Relaxed structures: Co2Sb3

Films of Co2Sb3 with (10-11) faces were cut to different thicknesses. Each has the bulk's composition, and bare surfaces. The in-plane lattice was held at the bulk's, and all atoms relaxed.

Co2Sb3 (R-3c), relaxed in r2SCAN+rVV10:
{"group": "R-3c", "cell": {"a": 6.461, "c": 15.65}, "sites": [["Co", "12c", 0, 0, 0.1661], ["Sb", "18e", 0, 0.3398, 0.25]]}

The (10-11) surface of Co2Sb3 (R-3c), 5.2 Å film, relaxed in r2SCAN:
10
Lattice="6.4403 0.0102 0 -3.1854 5.5974 0 0 0 17.2913" pbc="T T F"
Sb 2.235 1.23 6.754
Sb 5.086 2.002 7.531
Sb 2.789 4.709 7.577
Co 0.888 3.136 7.652
Co -1.123 4.551 7.664
Co 5.558 0.619 9.64
Co -2.056 4.791 9.627
Sb 0.471 4.643 9.714
Sb 1.36 1.754 9.76
Sb 4.212 2.525 10.537

The (10-11) surface of Co2Sb3 (R-3c), 5.2 Å film, relaxed in PBEsol:
10
Lattice="6.4014 0 0 -3.1749 5.5586 0 0 0 17.2913" pbc="T T F"
Sb 2.197 1.211 6.775
Sb 5.057 1.969 7.528
Co 0.873 3.113 7.649
Sb 2.776 4.652 7.583
Co -1.115 4.505 7.659
Co 5.529 0.603 9.643
Co -2.06 4.769 9.633
Sb 0.451 4.622 9.708
Sb 1.345 1.746 9.763
Sb 4.205 2.505 10.516

The (10-11) surface of Co2Sb3 (R-3c), 5.2 Å film, relaxed in r2SCAN+rVV10:
10
Lattice="6.4131 0.0125 0 -3.1699 5.575 0 0 0 17.2913" pbc="T T F"
Sb 2.228 1.226 6.755
Sb 5.062 1.99 7.532
Co 0.883 3.127 7.649
Sb 2.778 4.695 7.571
Co -1.116 4.531 7.664
Co 5.538 0.616 9.643
Co -2.047 4.775 9.627
Sb 0.472 4.623 9.72
Sb 1.358 1.754 9.759
Sb 4.193 2.517 10.536

The (10-11) surface of Co2Sb3 (R-3c), 7.9 Å film, relaxed in r2SCAN:
15
Lattice="6.4403 0.0102 0 -3.1854 5.5974 0 0 0 19.9134" pbc="T T F"
Sb 2.182 1.193 6.741
Sb 5.193 1.895 7.421
Co -1.138 4.446 7.429
Co 0.977 3.078 7.811
Sb 2.936 4.63 7.875
Sb 0.173 4.949 9.34
Co 5.343 0.647 9.781
Sb 1.072 1.876 9.957
Co -2.114 4.975 10.132
Sb 4.186 2.62 10.573
Sb 2.538 4.861 12.038
Co 2.162 2.39 12.102
Co 4.399 1.233 12.484
Sb -0.956 5.464 12.493
Sb -0.072 2.501 13.172

The (10-11) surface of Co2Sb3 (R-3c), 7.9 Å film, relaxed in PBEsol:
15
Lattice="6.4014 0 0 -3.1749 5.5586 0 0 0 19.9134" pbc="T T F"
Sb 2.157 1.178 6.798
Sb 5.152 1.868 7.45
Co -1.123 4.404 7.445
Co 0.955 3.069 7.814
Sb 2.915 4.58 7.876
Sb 0.17 4.908 9.374
Co 5.324 0.628 9.79
Sb 1.069 1.872 9.957
Co -2.121 4.95 10.124
Sb 4.152 2.597 10.539
Sb 2.506 4.818 12.038
Co 2.165 2.367 12.099
Co 4.355 1.224 12.468
Sb -0.96 5.415 12.463
Sb -0.072 2.473 13.115

The (10-11) surface of Co2Sb3 (R-3c), 7.9 Å film, relaxed in r2SCAN+rVV10:
15
Lattice="6.4131 0.0125 0 -3.1699 5.575 0 0 0 19.9134" pbc="T T F"
Sb 2.185 1.19 6.749
Sb 5.166 1.883 7.43
Co -1.123 4.425 7.435
Co 0.974 3.069 7.811
Sb 2.927 4.615 7.871
Sb 0.177 4.924 9.353
Co 5.323 0.643 9.785
Sb 1.071 1.875 9.957
Co -2.107 4.956 10.128
Sb 4.162 2.61 10.56
Sb 2.53 4.845 12.043
Co 2.156 2.383 12.102
Co 4.374 1.235 12.478
Sb -0.953 5.435 12.483
Sb -0.076 2.502 13.164

The (10-11) surface of Co2Sb3 (R-3c), 10.5 Å film, relaxed in r2SCAN+rVV10:
20
Lattice="6.4131 0.0125 0 -3.1699 5.575 0 0 0 22.5355" pbc="T T F"
Sb 2.171 1.161 6.584
Co -0.989 4.365 7.11
Sb 5.283 1.892 7.34
Co 1.111 3.023 7.785
Sb 3.179 4.418 8.052
Sb 0.069 4.971 9.166
Co 5.353 0.664 9.576
Sb 1.112 1.882 9.938
Co -2.131 4.948 10.385
Sb 4.27 2.52 10.761
Sb 2.158 4.954 11.774
Co 2.146 2.514 12.15
Sb 2.073 0.005 12.597
Co 4.245 1.235 12.959
Sb -0.055 2.49 13.369
Sb 3.249 3.056 14.483
Co -1.097 4.439 14.751
Sb 1.144 5.583 15.195
Co 1.004 3.097 15.425
Sb 1.014 0.725 15.951
